Relaxed structures from a DFT study of O on S's site in CdS (F-43m)

They can include metastable forms and reference structures, such as a clean host or a free molecule. Learned potentials proposed many of the starting structures, and made any amorphous part.

A periodic cell (Cd27OS26), relaxed in r2SCAN:
54
Lattice="-8.8163 0 8.8163 0 8.8163 8.8163 -8.8163 8.8163 0" pbc="T T T"
Cd -8.817 5.891 2.94
Cd -11.742 8.821 2.938
S -4.405 4.406 4.408
S -7.331 7.388 4.367
S -10.238 10.298 4.365
Cd -8.817 2.946 5.886
Cd -11.753 5.886 5.878
Cd -5.888 5.885 5.876
Cd -14.688 8.82 5.884
Cd -8.816 8.82 5.869
Cd -11.752 11.746 5.878
S -10.281 7.347 7.349
S -4.408 7.347 7.349
S -7.345 10.283 7.343
S -10.281 13.221 7.347
S -7.33 4.364 7.39
S -13.263 10.297 7.39
Cd -11.744 2.946 8.814
Cd -14.69 5.89 8.814
Cd -8.815 5.875 8.813
Cd -11.759 8.821 8.815
Cd -5.882 8.826 8.819
Cd -8.812 11.756 8.816
Cd -11.754 14.698 8.826
Cd -17.475 8.975 8.965
Cd -14.841 11.611 8.965
S -10.238 4.363 10.3
S -7.345 7.341 10.285
S -13.262 7.388 10.299
O -16.157 10.281 10.286
S -10.286 10.284 10.285
S -4.402 10.283 10.285
S -13.264 13.179 10.272
S -7.346 13.225 10.284
S -10.24 16.202 10.269
Cd -14.842 8.972 11.604
Cd -17.477 11.613 11.605
Cd -11.751 5.885 11.742
Cd -8.811 8.825 11.748
Cd -11.763 11.76 11.754
Cd -5.88 11.758 11.751
Cd -14.691 14.69 11.753
S -10.28 7.347 13.223
S -13.264 10.269 13.182
S -7.345 10.282 13.227
S -16.171 13.181 13.182
S -10.284 13.221 13.223
S -13.222 16.16 13.222
Cd -11.755 8.83 14.691
Cd -14.692 11.76 14.684
Cd -17.619 14.698 14.692
S -10.241 10.268 16.204
S -13.223 13.22 16.163
S -16.173 16.202 16.203

A periodic cell (Cd27OS26, charge +2), relaxed in r2SCAN:
54
Lattice="-8.8163 0 8.8163 0 8.8163 8.8163 -8.8163 8.8163 0" pbc="T T T"
Cd -11.764 8.821 2.986
Cd -5.684 8.627 3.23
Cd -3.172 6.11 3.254
Cd -8.968 11.918 3.59
S -4.363 4.308 4.41
S -7.444 7.378 4.397
S -10.373 10.205 4.632
Cd -5.849 5.91 5.78
Cd -5.879 0.013 5.877
Cd -11.744 5.879 5.91
Cd -8.827 8.76 6.068
Cd -11.835 11.733 6.096
Cd -5.811 11.766 6.083
Cd -8.786 14.774 6.096
S -7.359 4.413 7.075
S -4.415 7.34 7.3
S -7.336 10.268 7.436
S -10.312 13.247 7.429
S -10.285 7.23 7.496
S -13.338 10.248 7.496
Cd -6.056 3.039 8.71
Cd -8.658 5.749 8.759
Cd -11.723 8.835 8.845
Cd -5.892 14.664 8.847
Cd -2.986 5.926 8.87
Cd -5.846 8.784 8.862
Cd -8.828 11.764 8.862
O -8.134 2.249 9.512
S -9.271 3.381 9.932
S -13.363 13.206 10.231
S -10.276 16.295 10.236
S -7.349 7.271 10.283
S -13.233 7.35 10.314
S -10.302 10.287 10.319
S -4.34 10.281 10.279
S -7.352 13.232 10.312
Cd -8.791 8.81 11.695
Cd -5.87 11.731 11.688
Cd -11.81 11.818 11.667
Cd -8.872 14.745 11.659
Cd -14.683 14.712 11.802
S -10.359 13.296 13.116
S -10.19 7.292 13.234
S -7.3 10.236 13.153
S -13.258 10.377 13.225
S -13.212 16.156 13.272
S -16.068 13.306 13.455
Cd -8.841 11.781 14.43
Cd -11.79 8.781 14.608
S -10.293 10.292 15.891
S -13.104 13.227 16.316
S -16.121 16.275 16.313
Cd -8.922 8.985 17.523
Cd -11.627 11.599 17.574

A periodic cell (Cd27OS26, charge -2), relaxed in r2SCAN:
54
Lattice="-8.8163 0 8.8163 0 8.8163 8.8163 -8.8163 8.8163 0" pbc="T T T"
Cd -5.875 2.947 2.939
Cd -8.823 5.905 2.945
Cd -11.727 8.82 2.942
S -4.402 4.414 4.409
S -7.333 7.385 4.372
S -10.246 10.304 4.374
Cd -8.816 2.949 5.91
Cd -11.752 5.883 5.878
Cd -5.906 5.888 5.873
Cd -14.685 8.816 5.892
Cd -8.822 8.818 5.856
Cd -11.752 11.733 5.878
S -4.404 7.346 7.345
S -7.346 10.285 7.342
S -10.284 13.229 7.345
S -7.318 4.371 7.388
S -10.278 7.343 7.352
S -13.255 10.299 7.379
Cd -11.721 2.948 8.816
Cd -14.686 5.905 8.809
Cd -8.814 5.854 8.815
Cd -11.772 8.819 8.81
Cd -5.876 8.821 8.813
Cd -8.819 11.761 8.812
Cd -11.751 14.701 8.845
Cd -17.446 8.994 8.995
Cd -14.86 11.575 8.984
S -10.239 4.369 10.311
S -7.345 7.342 10.285
S -13.257 7.385 10.299
O -16.158 10.288 10.286
S -10.288 10.286 10.286
S -4.401 10.285 10.285
S -13.263 13.185 10.26
S -7.347 13.229 10.284
S -10.245 16.2 10.268
Cd -14.873 8.993 11.574
Cd -17.456 11.579 11.587
Cd -11.752 5.888 11.723
Cd -8.817 8.821 11.753
Cd -11.786 11.763 11.754
Cd -14.692 14.67 11.752
S -10.284 7.346 13.227
S -13.26 10.265 13.187
S -7.346 10.285 13.228
S -16.181 13.186 13.185
S -10.284 13.214 13.225
S -13.223 16.158 13.217
Cd -11.754 8.847 14.691
Cd -14.692 11.762 14.665
Cd -17.599 14.701 14.694
S -10.245 10.262 16.201
S -13.222 13.215 16.164
S -16.172 16.2 16.198

A periodic cell (Cd27OS26, charge -1, atomic moments summing to 0.5 μB), relaxed in r2SCAN:
54
Lattice="-8.8163 0 8.8163 0 8.8163 8.8163 -8.8163 8.8163 0" pbc="T T T"
Cd -5.878 2.944 2.936
Cd -8.818 5.902 2.941
Cd -11.736 8.82 2.941
S -4.405 4.408 4.407
S -7.33 7.384 4.372
S -10.244 10.3 4.371
Cd -8.816 2.949 5.898
Cd -11.752 5.884 5.879
Cd -5.896 5.884 5.878
Cd -14.688 8.819 5.891
Cd -8.818 8.819 5.861
Cd -11.752 11.738 5.878
S -10.279 7.345 7.349
S -4.407 7.349 7.348
S -7.344 10.286 7.341
S -10.281 13.225 7.347
S -7.325 4.368 7.391
S -13.258 10.297 7.385
Cd -11.73 2.949 8.813
Cd -14.688 5.902 8.812
Cd -8.816 5.866 8.815
Cd -11.765 8.819 8.812
Cd -5.881 8.826 8.816
Cd -8.815 11.759 8.815
Cd -11.755 14.698 8.835
Cd -17.461 8.983 8.984
Cd -14.855 11.588 8.981
S -10.237 4.366 10.305
S -7.345 7.344 10.285
S -13.256 7.385 10.3
O -16.158 10.28 10.286
S -10.286 10.286 10.286
S -4.401 10.285 10.284
S -13.264 13.183 10.268
S -7.346 13.227 10.284
S -10.247 16.199 10.27
Cd -14.859 8.983 11.586
Cd -17.464 11.587 11.59
Cd -11.75 5.884 11.732
Cd -8.813 8.824 11.75
Cd -11.774 11.763 11.754
Cd -14.693 14.682 11.754
S -10.281 7.348 13.223
S -13.261 10.268 13.184
S -7.346 10.284 13.227
S -16.178 13.183 13.181
S -10.283 13.22 13.223
S -13.222 16.159 13.221
Cd -11.754 8.839 14.691
Cd -14.691 11.763 14.671
Cd -17.608 14.698 14.691
S -10.242 10.266 16.202
S -13.223 13.219 16.163
S -16.174 16.2 16.199

A periodic cell (Cd27OS26, charge +1, atomic moments summing to 0.4 μB), relaxed in r2SCAN:
54
Lattice="-8.8163 0 8.8163 0 8.8163 8.8163 -8.8163 8.8163 0" pbc="T T T"
Cd -5.875 5.863 0.027
Cd -8.833 5.947 2.913
Cd -11.751 8.806 2.988
Cd -3.268 6.209 3.227
Cd -8.817 11.761 3.545
S -4.371 4.343 4.398
S -7.356 7.43 4.356
S -10.359 10.187 4.636
Cd -5.864 5.94 5.778
Cd -11.722 5.852 5.921
Cd -14.689 8.821 5.888
Cd -8.788 8.712 6.031
Cd -5.77 11.73 6.041
Cd -11.831 11.752 6.052
Cd -8.807 14.769 6.052
S -7.263 4.364 7.14
S -4.418 7.345 7.322
S -7.338 10.269 7.421
S -10.31 13.245 7.415
S -10.258 7.218 7.498
S -13.309 10.26 7.467
Cd -8.813 0.179 8.839
Cd -8.626 5.73 8.754
Cd -11.73 8.816 8.838
Cd -6.065 2.903 8.863
Cd -2.98 5.922 8.867
Cd -5.856 8.793 8.864
Cd -8.827 11.766 8.855
O -8.178 2.281 9.591
S -9.343 3.446 9.956
S -7.343 7.272 10.299
S -13.316 7.437 10.305
S -10.304 10.289 10.312
S -4.347 10.274 10.297
S -13.323 13.196 10.25
S -7.356 13.24 10.307
S -10.266 16.257 10.257
Cd -14.926 9.066 11.588
Cd -8.803 8.815 11.705
Cd -5.876 11.748 11.7
Cd -11.816 11.786 11.73
Cd -14.665 14.696 11.802
S -10.221 7.301 13.22
S -7.299 10.236 13.164
S -13.303 10.303 13.18
S -10.314 13.257 13.156
S -13.197 16.139 13.286
S -16.056 13.293 13.453
Cd -8.811 11.757 14.534
Cd -11.823 8.792 14.594
S -10.26 10.209 15.943
S -13.101 13.203 16.318
S -16.139 16.251 16.285
Cd -11.621 11.568 17.568

A periodic cell (Cd64OS63), relaxed in r2SCAN:
128
Lattice="-11.755 0 11.755 0 11.755 11.755 -11.755 11.755 0" pbc="T T T"
Cd -5.875 5.881 0.003
Cd -5.876 2.938 2.937
Cd -8.818 5.88 2.938
Cd -11.754 8.829 2.936
Cd -14.681 11.758 2.935
S -10.277 10.35 4.341
S -13.157 13.23 4.342
S -4.401 4.402 4.404
S -7.35 7.35 4.405
Cd -8.831 8.853 5.841
Cd -14.659 14.681 5.842
Cd -5.875 0.005 5.878
Cd -8.818 2.938 5.879
Cd -11.752 5.881 5.879
Cd -5.879 5.877 5.876
Cd -14.692 8.819 5.876
Cd -11.753 11.757 5.865
S -10.265 7.344 7.347
S -4.408 7.345 7.347
S -13.22 10.288 7.343
S -7.35 10.287 7.341
S -16.163 13.242 7.347
S -10.285 13.222 7.345
S -13.22 16.157 7.34
S -7.35 4.402 7.353
Cd -11.754 2.938 8.827
Cd -14.693 5.877 8.817
Cd -17.634 8.819 8.818
Cd -11.751 8.815 8.814
Cd -5.879 8.819 8.817
Cd -20.573 11.757 8.826
Cd -14.696 11.76 8.814
Cd -8.817 11.757 8.815
Cd -11.754 14.694 8.815
Cd -5.875 14.691 8.814
Cd -14.692 17.632 8.817
Cd -8.831 5.844 8.851
Cd -17.667 14.68 8.851
S -13.22 7.34 10.29
S -7.351 7.338 10.29
S -16.167 10.288 10.29
S -10.286 10.283 10.286
S -4.402 10.287 10.289
S -13.224 13.222 10.286
S -7.346 13.222 10.286
S -16.169 16.157 10.289
S -10.285 16.161 10.285
S -13.22 19.105 10.289
S -10.278 4.339 10.352
S -19.167 13.229 10.351
Cd -14.682 2.938 11.756
Cd -11.753 5.868 11.756
Cd -20.573 8.829 11.757
Cd -14.696 8.815 11.758
Cd -8.818 8.816 11.756
Cd -17.644 11.757 11.757
Cd -11.755 11.756 11.755
Cd -5.876 11.757 11.756
Cd -14.695 14.694 11.756
Cd -8.816 14.695 11.755
Cd -17.667 17.599 11.769
Cd -11.754 17.635 11.756
Cd -14.658 20.608 11.769
Cd -23.344 11.921 11.919
Cd -20.733 14.532 11.917
S -13.157 4.339 13.232
S -16.162 7.344 13.245
S -10.285 7.343 13.224
S -19.168 10.349 13.233
S -13.224 10.283 13.224
S -7.346 10.283 13.225
O -22.039 13.22 13.224
S -16.165 13.222 13.225
S -10.285 13.222 13.225
S -4.405 13.222 13.224
S -19.168 16.095 13.217
S -13.224 16.161 13.225
S -7.346 16.161 13.224
S -16.162 19.1 13.204
S -10.285 19.102 13.225
S -13.157 22.105 13.215
Cd -20.736 11.92 14.529
Cd -23.347 14.533 14.531
Cd -14.658 5.844 14.679
Cd -11.754 8.816 14.692
Cd -5.875 8.816 14.689
Cd -17.668 8.853 14.679
Cd -14.695 11.757 14.693
Cd -8.816 11.756 14.694
Cd -17.645 14.693 14.692
Cd -11.755 14.695 14.694
Cd -20.573 17.623 14.691
Cd -14.696 17.636 14.69
S -19.169 13.213 16.096
S -22.047 16.095 16.097
S -13.22 7.339 16.159
S -16.169 10.287 16.16
S -10.285 10.283 16.164
S -13.224 13.222 16.163
S -7.347 13.222 16.163
S -16.167 16.156 16.159
S -10.286 16.161 16.164
S -19.105 19.095 16.159
S -13.22 19.104 16.159
S -16.157 22.043 16.158
Cd -14.692 8.819 17.63
Cd -8.819 8.815 17.634
Cd -17.668 11.771 17.597
Cd -11.754 11.757 17.634
Cd -20.573 14.693 17.621
Cd -14.696 14.691 17.634
Cd -23.495 17.599 17.597
Cd -17.634 17.632 17.631
S -13.22 10.287 19.108
S -16.163 13.201 19.102
S -10.285 13.222 19.105
S -19.106 16.156 19.098
S -13.22 16.156 19.107
S -22.06 19.1 19.102
S -16.163 19.1 19.102
S -19.105 22.043 19.106
Cd -14.658 11.771 20.606
Cd -20.575 17.636 20.569
Cd -23.495 20.608 20.606
S -16.158 16.156 22.046
S -19.106 19.104 22.045
S -13.157 13.214 22.108
S -22.048 22.105 22.107

A periodic cell (Cd27OS26), relaxed in HSE06:
54
Lattice="-8.8163 0 8.8163 0 8.8163 8.8163 -8.8163 8.8163 0" pbc="T T T"
Cd -8.817 5.891 2.94
Cd -11.742 8.821 2.938
S -4.405 4.406 4.408
S -7.331 7.388 4.367
S -10.238 10.298 4.365
Cd -8.817 2.946 5.886
Cd -11.753 5.886 5.878
Cd -5.888 5.885 5.876
Cd -14.688 8.82 5.884
Cd -8.816 8.82 5.869
Cd -11.752 11.746 5.878
S -10.281 7.347 7.349
S -4.408 7.347 7.349
S -7.345 10.283 7.343
S -10.281 13.221 7.347
S -7.33 4.364 7.39
S -13.263 10.297 7.39
Cd -11.744 2.946 8.814
Cd -14.69 5.89 8.814
Cd -8.815 5.875 8.813
Cd -11.759 8.821 8.815
Cd -5.882 8.826 8.819
Cd -8.812 11.756 8.816
Cd -11.754 14.698 8.826
Cd -17.475 8.975 8.965
Cd -14.841 11.611 8.965
S -10.238 4.363 10.3
S -7.345 7.341 10.285
S -13.262 7.388 10.299
O -16.157 10.281 10.286
S -10.286 10.284 10.285
S -4.402 10.283 10.285
S -13.264 13.179 10.272
S -7.346 13.225 10.284
S -10.24 16.202 10.269
Cd -14.842 8.972 11.604
Cd -17.477 11.613 11.605
Cd -11.751 5.885 11.742
Cd -8.811 8.825 11.748
Cd -11.763 11.76 11.754
Cd -5.88 11.758 11.751
Cd -14.691 14.69 11.753
S -10.28 7.347 13.223
S -13.264 10.269 13.182
S -7.345 10.282 13.227
S -16.171 13.181 13.182
S -10.284 13.221 13.223
S -13.222 16.16 13.222
Cd -11.755 8.83 14.691
Cd -14.692 11.76 14.684
Cd -17.619 14.698 14.692
S -10.241 10.268 16.204
S -13.223 13.22 16.163
S -16.173 16.202 16.203

A periodic cell (Cd27OS26, charge +2), relaxed in HSE06:
54
Lattice="-8.8163 0 8.8163 0 8.8163 8.8163 -8.8163 8.8163 0" pbc="T T T"
Cd -11.763 8.825 2.99
Cd -5.675 8.619 3.244
Cd -3.185 6.126 3.269
Cd -8.956 11.908 3.595
S -4.378 4.322 4.41
S -7.429 7.375 4.402
S -10.366 10.21 4.642
Cd -5.854 5.91 5.794
Cd -5.881 0.013 5.873
Cd -11.738 5.874 5.907
Cd -8.816 8.757 6.066
Cd -11.838 11.747 6.09
Cd -5.809 11.756 6.077
Cd -8.799 14.777 6.089
S -7.361 4.413 7.08
S -4.421 7.349 7.29
S -7.335 10.268 7.432
S -10.306 13.243 7.433
S -10.279 7.236 7.491
S -13.334 10.257 7.487
Cd -6.054 3.05 8.71
Cd -8.643 5.76 8.753
Cd -2.993 5.929 8.848
Cd -11.722 8.836 8.847
Cd -5.849 8.783 8.848
Cd -5.893 14.663 8.847
Cd -8.825 11.759 8.861
O -8.129 2.247 9.513
S -9.263 3.375 9.927
S -13.353 13.215 10.239
S -10.286 16.284 10.238
S -7.34 7.278 10.281
S -13.236 7.351 10.323
S -10.298 10.287 10.318
S -4.347 10.27 10.276
S -7.356 13.229 10.311
Cd -8.79 8.809 11.693
Cd -5.872 11.728 11.69
Cd -11.81 11.809 11.67
Cd -8.867 14.747 11.667
Cd -14.691 14.709 11.805
S -10.355 13.288 13.113
S -10.199 7.308 13.234
S -7.308 10.239 13.152
S -13.253 10.366 13.228
S -13.213 16.151 13.27
S -16.073 13.302 13.465
Cd -8.841 11.779 14.439
Cd -11.789 8.786 14.615
S -10.295 10.292 15.895
S -13.108 13.22 16.307
S -16.132 16.27 16.304
Cd -8.93 8.986 17.522
Cd -11.636 11.584 17.567

A periodic cell (Cd27OS26, charge -2), relaxed in HSE06:
54
Lattice="-8.8163 0 8.8163 0 8.8163 8.8163 -8.8163 8.8163 0" pbc="T T T"
Cd -5.87 2.953 2.943
Cd -8.821 5.907 2.94
Cd -11.727 8.822 2.941
S -4.403 4.414 4.41
S -7.328 7.378 4.375
S -10.251 10.306 4.375
Cd -8.813 2.945 5.909
Cd -11.754 5.881 5.876
Cd -5.899 5.886 5.873
Cd -14.686 8.82 5.898
Cd -8.82 8.821 5.851
Cd -11.754 11.737 5.875
S -4.403 7.346 7.344
S -7.345 10.286 7.346
S -10.287 13.231 7.342
S -7.315 4.371 7.381
S -10.278 7.341 7.352
S -13.253 10.305 7.376
Cd -11.72 2.945 8.819
Cd -8.811 5.849 8.816
Cd -14.689 5.908 8.811
Cd -11.779 8.821 8.809
Cd -5.871 8.821 8.813
Cd -8.821 11.771 8.809
Cd -11.751 14.703 8.841
Cd -17.441 8.999 9.002
Cd -14.869 11.566 8.993
S -10.246 4.371 10.314
S -7.344 7.346 10.286
S -13.254 7.378 10.303
O -16.159 10.284 10.285
S -10.285 10.286 10.284
S -4.404 10.286 10.288
S -13.258 13.187 10.256
S -7.343 13.226 10.286
S -10.249 16.197 10.267
Cd -14.879 8.999 11.567
Cd -17.449 11.568 11.577
Cd -11.754 5.886 11.73
Cd -8.817 8.823 11.758
Cd -11.786 11.764 11.752
Cd -14.691 14.667 11.752
S -10.284 7.346 13.227
S -13.254 10.262 13.193
S -7.341 10.287 13.226
S -16.186 13.189 13.188
S -10.28 13.213 13.223
S -13.225 16.159 13.217
Cd -11.753 8.842 14.693
Cd -14.693 11.764 14.662
Cd -17.605 14.702 14.695
S -10.25 10.261 16.197
S -13.222 13.213 16.167
S -16.176 16.197 16.194

A periodic cell (Cd27OS26, charge -1, net moment 1 μB), relaxed in HSE06:
54
Lattice="-8.8163 0 8.8163 0 8.8163 8.8163 -8.8163 8.8163 0" pbc="T T T"
Cd -5.872 2.95 2.94
Cd -8.818 5.904 2.939
Cd -11.733 8.822 2.939
S -4.403 4.409 4.411
S -7.326 7.38 4.371
S -10.247 10.304 4.369
Cd -8.813 2.946 5.901
Cd -11.754 5.883 5.875
Cd -5.892 5.884 5.875
Cd -14.689 8.822 5.896
Cd -8.817 8.822 5.855
Cd -11.753 11.741 5.875
S -4.404 7.344 7.345
S -7.345 10.286 7.344
S -10.288 13.227 7.343
S -7.317 4.366 7.386
S -10.278 7.344 7.351
S -13.259 10.305 7.383
Cd -11.728 2.946 8.816
Cd -14.69 5.904 8.812
Cd -8.812 5.857 8.816
Cd -11.774 8.822 8.811
Cd -5.873 8.825 8.814
Cd -8.818 11.768 8.812
Cd -11.753 14.701 8.834
Cd -17.456 8.99 8.988
Cd -14.863 11.579 8.987
S -10.243 4.367 10.311
S -7.343 7.344 10.286
S -13.257 7.38 10.304
O -16.159 10.276 10.286
S -10.286 10.286 10.284
S -4.402 10.286 10.287
S -13.262 13.183 10.259
S -7.343 13.227 10.286
S -10.246 16.2 10.266
Cd -14.864 8.989 11.581
Cd -17.458 11.58 11.582
Cd -11.754 5.883 11.737
Cd -8.815 8.824 11.757
Cd -11.777 11.765 11.753
Cd -14.691 14.676 11.753
S -10.284 7.344 13.226
S -13.257 10.263 13.188
S -7.341 10.287 13.228
S -16.185 13.185 13.184
S -10.28 13.216 13.224
S -13.225 16.163 13.22
Cd -11.753 8.836 14.693
Cd -14.692 11.765 14.668
Cd -17.612 14.701 14.693
S -10.246 10.262 16.2
S -13.222 13.216 16.166
S -16.178 16.199 16.199

A periodic cell (Cd27OS26, charge +1, net moment 1 μB), relaxed in HSE06:
54
Lattice="-8.8163 0 8.8163 0 8.8163 8.8163 -8.8163 8.8163 0" pbc="T T T"
Cd -5.873 5.86 0.028
Cd -8.829 5.939 2.921
Cd -11.752 8.809 2.994
Cd -3.293 6.235 3.237
Cd -8.818 11.765 3.54
S -4.376 4.355 4.396
S -7.365 7.419 4.369
S -10.346 10.193 4.635
Cd -5.868 5.94 5.784
Cd -11.716 5.849 5.921
Cd -14.689 8.822 5.885
Cd -8.781 8.713 6.033
Cd -5.769 11.723 6.038
Cd -11.831 11.759 6.048
Cd -8.813 14.772 6.047
S -7.278 4.373 7.141
S -4.416 7.347 7.315
S -7.335 10.269 7.423
S -10.304 13.242 7.416
S -10.251 7.221 7.491
S -13.306 10.261 7.468
Cd -2.816 11.56 8.745
Cd -8.83 0.177 8.833
Cd -8.618 5.743 8.751
Cd -11.726 8.813 8.841
Cd -6.061 2.925 8.856
Cd -2.982 5.921 8.857
Cd -5.855 8.79 8.852
Cd -8.824 11.761 8.856
O -8.175 2.278 9.581
S -9.336 3.439 9.941
S -7.334 7.278 10.296
S -13.311 7.434 10.291
S -10.299 10.287 10.311
S -4.35 10.265 10.293
S -13.315 13.202 10.267
S -7.355 13.235 10.306
S -10.273 16.25 10.27
Cd -14.9 9.039 11.621
Cd -8.803 8.813 11.702
Cd -5.875 11.746 11.701
Cd -11.809 11.778 11.738
Cd -14.673 14.695 11.806
S -10.232 7.309 13.218
S -7.305 10.238 13.162
S -13.293 10.31 13.19
S -10.313 13.253 13.16
S -13.197 16.133 13.286
S -16.061 13.284 13.454
Cd -8.815 11.758 14.538
Cd -11.824 8.798 14.598
S -10.268 10.219 15.945
S -13.105 13.197 16.306
S -16.14 16.249 16.283

A periodic cell (Cd27OS26, charge +2), relaxed in DD-RSH-CAM:
54
Lattice="-8.8163 0 8.8163 0 8.8163 8.8163 -8.8163 8.8163 0" pbc="T T T"
Cd -11.762 8.826 2.991
Cd -5.688 8.633 3.228
Cd -3.174 6.115 3.253
Cd -8.95 11.901 3.591
S -4.375 4.322 4.408
S -7.428 7.377 4.4
S -10.367 10.21 4.646
Cd -5.857 5.906 5.795
Cd -5.881 0.012 5.874
Cd -11.738 5.873 5.908
Cd -8.817 8.754 6.067
Cd -11.842 11.744 6.093
Cd -5.806 11.757 6.078
Cd -8.796 14.781 6.091
S -7.363 4.41 7.082
S -4.42 7.35 7.288
S -7.335 10.268 7.431
S -10.306 13.244 7.431
S -10.28 7.233 7.495
S -13.34 10.256 7.493
Cd -6.065 3.044 8.716
Cd -8.645 5.755 8.757
Cd -2.993 5.929 8.85
Cd -11.724 8.835 8.848
Cd -5.849 8.783 8.849
Cd -5.892 14.664 8.847
Cd -8.825 11.758 8.861
O -8.131 2.249 9.514
S -9.259 3.372 9.924
S -13.358 13.213 10.236
S -10.284 16.289 10.235
S -7.341 7.277 10.28
S -13.237 7.353 10.323
S -10.299 10.287 10.318
S -4.346 10.271 10.275
S -7.355 13.231 10.311
Cd -8.79 8.808 11.693
Cd -5.871 11.728 11.69
Cd -11.812 11.809 11.669
Cd -8.867 14.749 11.667
Cd -14.692 14.708 11.806
S -10.356 13.29 13.111
S -10.198 7.305 13.232
S -7.307 10.239 13.151
S -13.255 10.365 13.227
S -13.213 16.151 13.27
S -16.072 13.304 13.468
Cd -8.841 11.779 14.438
Cd -11.785 8.788 14.615
S -10.292 10.293 15.897
S -13.105 13.221 16.311
S -16.131 16.276 16.31
Cd -8.924 8.997 17.528
Cd -11.631 11.585 17.571

A periodic cell (Cd27OS26, charge +1, net moment 1 μB), relaxed in DD-RSH-CAM:
54
Lattice="-8.8163 0 8.8163 0 8.8163 8.8163 -8.8163 8.8163 0" pbc="T T T"
Cd -5.881 5.864 0.022
Cd -8.829 5.938 2.918
Cd -11.75 8.804 2.998
Cd -3.292 6.23 3.224
Cd -8.807 11.752 3.522
S -4.375 4.353 4.392
S -7.361 7.414 4.371
S -10.351 10.197 4.634
Cd -5.864 5.93 5.788
Cd -11.714 5.847 5.921
Cd -14.689 8.822 5.892
Cd -8.784 8.714 6.029
Cd -5.769 11.727 6.032
Cd -11.832 11.762 6.049
Cd -8.816 14.775 6.049
S -7.276 4.371 7.146
S -4.412 7.341 7.318
S -7.331 10.267 7.421
S -10.308 13.246 7.42
S -10.254 7.226 7.493
S -13.314 10.273 7.469
Cd -2.819 11.559 8.749
Cd -8.825 0.197 8.844
Cd -8.617 5.748 8.753
Cd -11.733 8.821 8.838
Cd -6.078 2.924 8.862
Cd -2.979 5.918 8.866
Cd -5.852 8.787 8.854
Cd -8.822 11.761 8.853
O -8.185 2.29 9.564
S -9.323 3.429 9.925
S -7.331 7.275 10.3
S -13.317 7.438 10.286
S -10.298 10.288 10.307
S -4.347 10.264 10.299
S -13.323 13.197 10.264
S -7.354 13.236 10.304
S -10.266 16.258 10.268
Cd -14.897 9.03 11.631
Cd -8.8 8.814 11.702
Cd -5.876 11.743 11.702
Cd -11.81 11.774 11.734
Cd -14.67 14.691 11.812
S -10.231 7.308 13.211
S -7.303 10.238 13.167
S -13.29 10.303 13.19
S -10.312 13.251 13.158
S -13.199 16.136 13.294
S -16.067 13.289 13.452
Cd -8.815 11.755 14.542
Cd -11.815 8.794 14.602
S -10.266 10.216 15.951
S -13.107 13.199 16.308
S -16.151 16.259 16.285

A periodic cell (Cd27OS26), relaxed in DD-RSH-CAM:
54
Lattice="-8.8163 0 8.8163 0 8.8163 8.8163 -8.8163 8.8163 0" pbc="T T T"
Cd -5.876 2.944 2.937
Cd -8.816 5.896 2.936
Cd -11.738 8.823 2.935
S -4.405 4.406 4.408
S -7.324 7.391 4.359
S -10.235 10.304 4.359
Cd -8.816 2.944 5.891
Cd -11.754 5.883 5.876
Cd -5.888 5.883 5.875
Cd -14.692 8.821 5.889
Cd -8.815 8.822 5.861
Cd -11.754 11.748 5.875
S -10.281 7.346 7.348
S -4.405 7.344 7.346
S -7.343 10.284 7.342
S -10.284 13.223 7.345
S -7.322 4.356 7.395
S -13.269 10.304 7.393
Cd -11.738 2.944 8.815
Cd -14.692 5.896 8.815
Cd -8.814 5.867 8.814
Cd -11.768 8.822 8.816
Cd -5.876 8.825 8.818
Cd -8.813 11.761 8.817
Cd -11.752 14.701 8.828
Cd -17.463 8.988 8.981
Cd -14.857 11.594 8.979
S -10.233 4.356 10.307
S -7.344 7.34 10.286
S -13.269 7.391 10.307
O -16.159 10.28 10.285
S -10.287 10.284 10.286
S -4.4 10.285 10.286
S -13.27 13.173 10.262
S -7.343 13.227 10.287
S -10.234 16.21 10.264
Cd -14.857 8.986 11.588
Cd -17.465 11.594 11.589
Cd -11.753 5.882 11.742
Cd -8.811 8.825 11.754
Cd -11.768 11.762 11.755
Cd -14.69 14.686 11.754
S -10.283 7.344 13.224
S -13.27 10.261 13.175
S -7.343 10.285 13.23
S -16.182 13.174 13.175
S -10.279 13.22 13.223
S -13.222 16.165 13.221
Cd -11.752 8.833 14.693
Cd -14.69 11.762 14.678
Cd -17.617 14.701 14.693
S -10.233 10.262 16.213
S -13.222 13.22 16.167
S -16.18 16.21 16.211

A periodic cell (Cd27OS26, charge -1, net moment 1 μB), relaxed in DD-RSH-CAM:
54
Lattice="-8.8163 0 8.8163 0 8.8163 8.8163 -8.8163 8.8163 0" pbc="T T T"
Cd -5.872 2.95 2.941
Cd -8.818 5.905 2.938
Cd -11.731 8.822 2.938
S -4.402 4.41 4.412
S -7.322 7.385 4.366
S -10.242 10.308 4.365
Cd -8.812 2.945 5.903
Cd -11.754 5.883 5.875
Cd -5.894 5.884 5.875
Cd -14.689 8.823 5.898
Cd -8.817 8.822 5.853
Cd -11.753 11.739 5.875
S -4.403 7.344 7.344
S -7.345 10.286 7.343
S -10.289 13.228 7.342
S -7.314 4.362 7.39
S -10.278 7.344 7.352
S -13.263 10.309 7.387
Cd -11.726 2.945 8.817
Cd -14.69 5.905 8.812
Cd -8.812 5.855 8.816
Cd -11.776 8.823 8.812
Cd -5.872 8.824 8.814
Cd -8.818 11.768 8.811
Cd -11.752 14.701 8.836
Cd -17.447 8.999 8.997
Cd -14.873 11.57 8.997
S -10.239 4.363 10.314
S -7.343 7.344 10.286
S -13.261 7.385 10.307
O -16.159 10.276 10.286
S -10.286 10.286 10.284
S -4.402 10.287 10.287
S -13.266 13.179 10.255
S -7.343 13.228 10.286
S -10.241 16.205 10.263
Cd -14.873 8.998 11.572
Cd -17.448 11.571 11.573
Cd -11.754 5.883 11.736
Cd -8.816 8.823 11.757
Cd -11.779 11.764 11.752
Cd -14.691 14.674 11.752
S -10.285 7.343 13.226
S -13.261 10.26 13.183
S -7.341 10.287 13.228
S -16.188 13.18 13.179
S -10.279 13.216 13.223
S -13.226 16.164 13.219
Cd -11.753 8.837 14.693
Cd -14.692 11.764 14.667
Cd -17.611 14.7 14.693
S -10.241 10.259 16.204
S -13.222 13.216 16.167
S -16.182 16.203 16.203
